Trigonal Au2AgSn2 from first principles

Au2AgSn2 was modelled from Pd2AgSn2 (P-3m1) by replacing Pd by Au.

r2SCAN: meta-GGA DFT, gave the structure
PBEsol: plane-wave DFT, relaxed for itself

Computing times, on virtual CPUs of a shared Intel Xeon server
Method | k-points | One run
r2SCAN | 10×10×7 | 89 s on 1 CPU
PBEsol | 10×10×7 | 55 s on 1 CPU
r2SCAN+D3(BJ) | 10×10×7 | 70 s on 1 CPU
HSE06 | 8×8×6 | 66 s on 6 CPUs
One run is the wall time to compute the 5-atom cell from scratch, at fixed geometry with those k-points, plus any analysis of its bands, orbitals and charges, which differs between methods.

The plasma energy is the unscreened one, from the bands' slopes on the Fermi surface, which was sampled on a fine grid of its own, and not on the k-mesh. It is not the plasmon's energy, which is shifted by transitions between bands. Among metals that have been measured, Drude fits to optical data mostly come within 10% of such values for simple and noble metals. They are up to about 40% lower for transition metals and their compounds, and lower still for strongly correlated ones. The mean over directions is a root mean square. Spin-orbit coupling can matter with Au: in tests on metals with 5d elements, it lowered the plasma energy by 5% typically and 17% at most. The product ρλ of resistivity and mean free path follows from the Fermi surface alone, which was sampled on a fine grid of its own, and not on the k-mesh. It assumes one mean free path λ for all electrons, and gives neither ρ nor λ by itself. The smaller it is, the less resistivity a thin film's or wire's surfaces add. As a guide to real films it is rough: among metals that have been measured, fits to resistivity against thickness match it for some, and are larger for most, at times tenfold. The mean over directions is a harmonic one. Spin-orbit coupling can matter with Au: in tests on W and Pt, it raised ρλ by 10 to 25%.

data_Au2AgSn2
_symmetry_space_group_name_H-M 'P-3m1'
_symmetry_Int_Tables_number 164
_cell_length_a 4.68
_cell_length_b 4.68
_cell_length_c 5.931
_cell_angle_alpha 90
_cell_angle_beta 90
_cell_angle_gamma 120
loop_
_atom_site_label
_atom_site_fract_x
_atom_site_fract_y
_atom_site_fract_z
Au1 0.3333 0.6667 0.2178
Ag1 0 0 0
Sn1 0.6667 0.3333 0.2942

At 0 K, PBEsol finds an imaginary vibration in a supercell of 135 atoms, which may only come from too few k-points.

Property | Method and value
Formation energy (eV/atom) | r2SCAN gives −0.065, PBEsol gives −0.118
Volume per atom (Å³) | r2SCAN gives 22.50, PBEsol gives 21.86
Drude plasma energy (mean over directions), in eV | r2SCAN gives 6.68, PBEsol gives 6.60
Resistivity times mean free path, ρλ (mean over directions), in 10⁻¹⁶ Ω m² | r2SCAN gives 12.8, PBEsol gives 12.3

It has no band gap in r2SCAN. It has none in HSE06 either.